Relaxed structures: CoC2N2S2

Hydrostatic pressure was applied to CoC2N2S2. The atoms and the lattice relaxed at each pressure.

CoC2N2S2 (C2/m), spin-polarized, relaxed in optB88-vdW+U (VASP):
{"group": "C2/m", "cell": {"a": 10.587, "b": 3.634, "c": 6.112, "beta": 104.92}, "sites": [["C", "4i", 0.2408, 0, 0.7837], ["Co", "2a", 0, 0, 0], ["N", "4i", 0.1392, 0, 0.827], ["S", "4i", 0.1146, 0.5, 0.2724]]}

CoC2N2S2 (C2/m), spin-polarized, relaxed in SCAN+rVV10 (VASP):
{"group": "C2/m", "cell": {"a": 10.485, "b": 3.706, "c": 5.968, "beta": 104.36}, "sites": [["C", "4i", 0.2406, 0, 0.7851], ["Co", "2a", 0, 0, 0], ["N", "4i", 0.1387, 0, 0.8317], ["S", "4i", 0.1149, 0.5, 0.2703]]}

CoC2N2S2 (C2/m), spin-polarized, relaxed in LDA (SIESTA) (doubtful):
{"group": "C2/m", "cell": {"a": 10.16, "b": 3.452, "c": 5.817, "beta": 110.11}, "sites": [["C", "4i", 0.225, 0, 0.7824], ["Co", "2a", 0, 0, 0], ["N", "4i", 0.1223, 0, 0.8389], ["S", "4i", 0.1215, 0.5, 0.2617]]}

CoC2N2S2 (C2/m), at 0.5 GPa, spin-polarized, relaxed in r2SCAN+rVV10 (our DFT code):
{"group": "C2/m", "cell": {"a": 10.509, "b": 3.658, "c": 5.947, "beta": 104.9}, "sites": [["C", "4i", 0.239, 0, 0.783], ["Co", "2a", 0, 0, 0], ["N", "4i", 0.1377, 0, 0.8294], ["S", "4i", 0.1158, 0.5, 0.2716]]}

CoC2N2S2 (C2/m), at 0.5 GPa, spin-polarized, relaxed in rVV10 (our DFT code) (doubtful):
{"group": "C2/m", "cell": {"a": 10.27, "b": 3.635, "c": 5.872, "beta": 106.36}, "sites": [["C", "4i", 0.2324, 0, 0.7839], ["Co", "2a", 0, 0, 0], ["N", "4i", 0.1303, 0, 0.8371], ["S", "4i", 0.1168, 0.5, 0.2668]]}

CoC2N2S2 (C2/m), at 0.5 GPa, spin-polarized, relaxed in LDA (SIESTA) (doubtful):
{"group": "C2/m", "cell": {"a": 10.147, "b": 3.438, "c": 5.752, "beta": 110.22}, "sites": [["C", "4i", 0.2249, 0, 0.7797], ["Co", "2a", 0, 0, 0], ["N", "4i", 0.1223, 0, 0.8372], ["S", "4i", 0.1214, 0.5, 0.2646]]}

CoC2N2S2 (C2/m), at 1 GPa, spin-polarized, relaxed in r2SCAN+rVV10 (our DFT code):
{"group": "C2/m", "cell": {"a": 10.493, "b": 3.636, "c": 5.883, "beta": 104.75}, "sites": [["C", "4i", 0.2395, 0, 0.7809], ["Co", "2a", 0, 0, 0], ["N", "4i", 0.1381, 0, 0.8279], ["S", "4i", 0.1151, 0.5, 0.2744]]}

CoC2N2S2 (C2/m), at 1 GPa, spin-polarized, relaxed in rVV10 (our DFT code) (doubtful):
{"group": "C2/m", "cell": {"a": 10.257, "b": 3.619, "c": 5.814, "beta": 106.35}, "sites": [["C", "4i", 0.2326, 0, 0.782], ["Co", "2a", 0, 0, 0], ["N", "4i", 0.1304, 0, 0.8356], ["S", "4i", 0.1163, 0.5, 0.269]]}

CoC2N2S2 (C2/m), at 1 GPa, spin-polarized, relaxed in LDA (SIESTA) (doubtful):
{"group": "C2/m", "cell": {"a": 10.134, "b": 3.425, "c": 5.698, "beta": 110.41}, "sites": [["C", "4i", 0.2244, 0, 0.777], ["Co", "2a", 0, 0, 0], ["N", "4i", 0.122, 0, 0.8356], ["S", "4i", 0.1215, 0.5, 0.2669]]}

CoC2N2S2 (C2/m), at 1.5 GPa, spin-polarized, relaxed in r2SCAN+rVV10 (our DFT code):
{"group": "C2/m", "cell": {"a": 10.478, "b": 3.615, "c": 5.835, "beta": 104.77}, "sites": [["C", "4i", 0.2397, 0, 0.7793], ["Co", "2a", 0, 0, 0], ["N", "4i", 0.1382, 0, 0.8268], ["S", "4i", 0.1148, 0.5, 0.2766]]}

CoC2N2S2 (C2/m), at 1.5 GPa, spin-polarized, relaxed in rVV10 (our DFT code) (doubtful):
{"group": "C2/m", "cell": {"a": 10.244, "b": 3.605, "c": 5.768, "beta": 106.43}, "sites": [["C", "4i", 0.2326, 0, 0.7804], ["Co", "2a", 0, 0, 0], ["N", "4i", 0.1304, 0, 0.8344], ["S", "4i", 0.1162, 0.5, 0.2709]]}

CoC2N2S2 (C2/m), at 1.5 GPa, spin-polarized, relaxed in LDA (SIESTA) (doubtful):
{"group": "C2/m", "cell": {"a": 10.128, "b": 3.414, "c": 5.653, "beta": 110.61}, "sites": [["C", "4i", 0.2242, 0, 0.7753], ["Co", "2a", 0, 0, 0], ["N", "4i", 0.1216, 0, 0.8338], ["S", "4i", 0.1219, 0.5, 0.2689]]}

CoC2N2S2 (C2/m), at 2 GPa, spin-polarized, relaxed in rVV10 (our DFT code) (doubtful):
{"group": "C2/m", "cell": {"a": 10.232, "b": 3.591, "c": 5.725, "beta": 106.51}, "sites": [["C", "4i", 0.2327, 0, 0.779], ["Co", "2a", 0, 0, 0], ["N", "4i", 0.1303, 0, 0.8333], ["S", "4i", 0.1161, 0.5, 0.2725]]}

CoC2N2S2 (C2/m), at 2 GPa, spin-polarized, relaxed in optB88-vdW+U (VASP):
{"group": "C2/m", "cell": {"a": 10.541, "b": 3.544, "c": 5.728, "beta": 98.87}, "sites": [["C", "4i", 0.2452, 0.5, 0.2239], ["Co", "2a", 0, 0, 0], ["N", "4i", 0.1504, 0, 0.8221], ["S", "4i", 0.0972, 0.5, 0.2845]]}

CoC2N2S2 (C2/m), at 2 GPa, spin-polarized, relaxed in SCAN+rVV10 (VASP):
{"group": "C2/m", "cell": {"a": 10.434, "b": 3.617, "c": 5.755, "beta": 104.73}, "sites": [["C", "4i", 0.2406, 0, 0.7776], ["Co", "2a", 0, 0, 0], ["N", "4i", 0.1385, 0, 0.8261], ["S", "4i", 0.1146, 0.5, 0.28]]}

CoC2N2S2 (C2/m), at 2 GPa, spin-polarized, relaxed in LDA (SIESTA) (doubtful):
{"group": "C2/m", "cell": {"a": 10.114, "b": 3.403, "c": 5.618, "beta": 110.79}, "sites": [["C", "4i", 0.2237, 0, 0.7729], ["Co", "2a", 0, 0, 0], ["N", "4i", 0.1215, 0, 0.8329], ["S", "4i", 0.122, 0.5, 0.2708]]}
